Sc3CoAl4 (Im-3m)

Sc3CoAl4 was built from ScAl (Pm-3m) by replacing 25% of the Sc by Co in an ordered pattern.

Method
r2SCAN: meta-GGA DFT (VASP), gave the structure
PBEsol: plane-wave DFT (VASP), relaxed for itself
PBEsol+SOC: plane-wave DFT (VASP), at the r2SCAN geometry

Computing times, on virtual CPUs of a shared Intel Xeon server
Method | k-points | One run
r2SCAN (VASP) | 7×7×7 | not given
PBEsol (VASP) | 7×7×7 | not given
PBEsol+SOC (VASP) | 7×7×7 | not given
MS-B86bl (VASP) | 7×7×7 | not given
PBEsol+DMFT (w2dynamics) | 10×10×10 | 7.1 min on 8 CPUs
One run is the wall time to compute the 8-atom cell from scratch, at fixed geometry with those k-points, plus any analysis of its bands, orbitals and charges, which differs between methods. DMFT's k-points and times are for primitive cells, which can have fewer atoms, and one run covers its bands and all the iterations of its loop.

A machine-learned potential finds that this structure, once disturbed, distorts and gains at least 105 meV per atom. r2SCAN tends to overstate a metal's moments. The density of states is a broadened average over interpolated bands, and can be 20% or more from the value at the Fermi level itself. Bulk Sc3CoAl4 was computed with parallel spins. At its relaxed geometry under PBEsol, the lower of two antiparallel starts ends within 15 meV per magnetic atom, so the true order is left open. That test may not hold for r2SCAN, which finds much larger moments.

Structure
The crystal is cubic (Im-3m). Its primitive cell in fractional coordinates:
a, b, c = 5.695, 5.695, 5.695 Å; α, β, γ = 109.47°, 109.47°, 109.47°
Al 0.5 0 0
Al 0.5 0.5 0.5
Al 0 0 0.5
Al 0 0.5 0
Co 0 0 0
Sc 0 0.5 0.5
Sc 0.5 0 0.5
Sc 0.5 0.5 0

Stability
At 0 K, PBEsol finds it unstable, with imaginary vibration at the zone centre (down to 116i cm⁻¹).

Properties
Property | Method and value
Formation energy (eV/atom) | r2SCAN gives −0.258, PBEsol gives −0.255
Spin moment per atom (μB) | r2SCAN gives 0.28, PBEsol gives 0.17, PBEsol+SOC gives 0.18
Volume per atom (Å³) | r2SCAN gives 17.78, PBEsol gives 17.17
Density of states within 0.4 eV of E_F (states/eV per atom) | r2SCAN gives 0.78, PBEsol gives 0.93, PBEsol+SOC gives 0.94

It has no band gap in r2SCAN, and the states at the Fermi level are mainly Co d and Sc d. Dynamical mean-field theory (PBEsol+DMFT in w2dynamics; U = 7.3 eV and J = 0.88 eV on Co d) describes the paramagnet at 600 K. Such results depend on U and J. The paramagnet is a metal whose quasiparticles are damped, so its mass enhancement is rough. It has a mass enhancement of 1.7 and unscreened d moments of up to 1.1 μB.